Relaxed structures: Zn2GaAl3O8

In Zn2GaAl3O8, every Al atom was replaced by Sc or In. Each began in the structure of Zn2GaAl3O8, and the atoms and the lattice relaxed within its symmetry.

Zn2GaSc3O8 (Cm), relaxed in LDA (CP2K):
{"group": "Cm", "cell": {"a": 17.112, "b": 3.286, "c": 5.694, "beta": 96.32}, "sites": [["Ga", "2a", 0.3221, 0, 0.1083], ["O", "2a", 0.0528, 0, 0.3465], ["O", "2a", 0.0531, 0.5, 0.8544], ["O", "2a", 0.1982, 0.5, 0.5663], ["O", "2a", 0.2048, 0, 0.0663], ["O", "2a", 0.3216, 0, 0.4306], ["O", "2a", 0.3231, 0.5, 0.9536], ["O", "2a", 0.4375, 0, 0.1466], ["O", "2a", 0.4411, 0.5, 0.6458], ["Sc", "2a", 0.3206, 0.5, 0.6085], ["Sc", "2a", 0.4944, 0.5, 0.998], ["Sc", "2a", 0.4973, 0, 0.4988], ["Zn", "2a", 0.1665, 0, 0.3844], ["Zn", "2a", 0.1669, 0.5, 0.8919]]}

Zn2GaIn3O8 (Cm), relaxed in LDA (CP2K):
{"group": "Cm", "cell": {"a": 17.311, "b": 3.367, "c": 5.852, "beta": 96.18}, "sites": [["Ga", "2a", 0.1796, 0.5, 0.8933], ["In", "2a", 0.0036, 0, 0.9987], ["In", "2a", 0.1809, 0, 0.3884], ["In", "2a", 0.4982, 0, 0.5009], ["O", "2a", 0.059, 0, 0.3545], ["O", "2a", 0.0648, 0.5, 0.8518], ["O", "2a", 0.1804, 0, 0.0364], ["O", "2a", 0.1882, 0.5, 0.5834], ["O", "2a", 0.2968, 0.5, 0.9408], ["O", "2a", 0.3052, 0, 0.432], ["O", "2a", 0.4417, 0.5, 0.6526], ["O", "2a", 0.4436, 0, 0.1438], ["Zn", "2a", 0.3276, 0.5, 0.6178], ["Zn", "2a", 0.3302, 0, 0.1056]]}

Zn2GaSc3O8 (Cm), held on the lattice of Zn2GaAl3O8, relaxed in PBE (Quantum ESPRESSO):
{"group": "Cm", "cell": {"a": 17.335, "b": 3.119, "c": 5.404, "beta": 95.95}, "sites": [["Ga", "2a", 0.3207, 0, 0.1064], ["O", "2a", 0.0541, 0.5, 0.8577], ["O", "2a", 0.0557, 0, 0.347], ["O", "2a", 0.2008, 0.5, 0.5678], ["O", "2a", 0.2074, 0, 0.0609], ["O", "2a", 0.3202, 0, 0.4289], ["O", "2a", 0.328, 0.5, 0.9588], ["O", "2a", 0.4363, 0, 0.1522], ["O", "2a", 0.4385, 0.5, 0.6419], ["Sc", "2a", 0.3196, 0.5, 0.6108], ["Sc", "2a", 0.4921, 0.5, 0.9991], ["Sc", "2a", 0.4982, 0, 0.4994], ["Zn", "2a", 0.1631, 0.5, 0.8897], ["Zn", "2a", 0.1653, 0, 0.3794]]}

Zn2GaSc3O8 (Cm), held on the lattice of Zn2GaAl3O8, relaxed in LDA (CP2K):
{"group": "Cm", "cell": {"a": 16.982, "b": 3.064, "c": 5.308, "beta": 95.96}, "sites": [["Ga", "2a", 0.1806, 0.5, 0.899], ["O", "2a", 0.0603, 0, 0.3684], ["O", "2a", 0.0645, 0.5, 0.8222], ["O", "2a", 0.1598, 0, 0.0401], ["O", "2a", 0.1908, 0.5, 0.5782], ["O", "2a", 0.2922, 0.5, 0.9543], ["O", "2a", 0.2997, 0, 0.4275], ["O", "2a", 0.4417, 0.5, 0.6605], ["O", "2a", 0.4496, 0, 0.1267], ["Sc", "2a", 0.016, 0, 0.9966], ["Sc", "2a", 0.1778, 0, 0.3922], ["Sc", "2a", 0.4943, 0, 0.4949], ["Zn", "2a", 0.3314, 0.5, 0.626], ["Zn", "2a", 0.3413, 0, 0.1135]]}
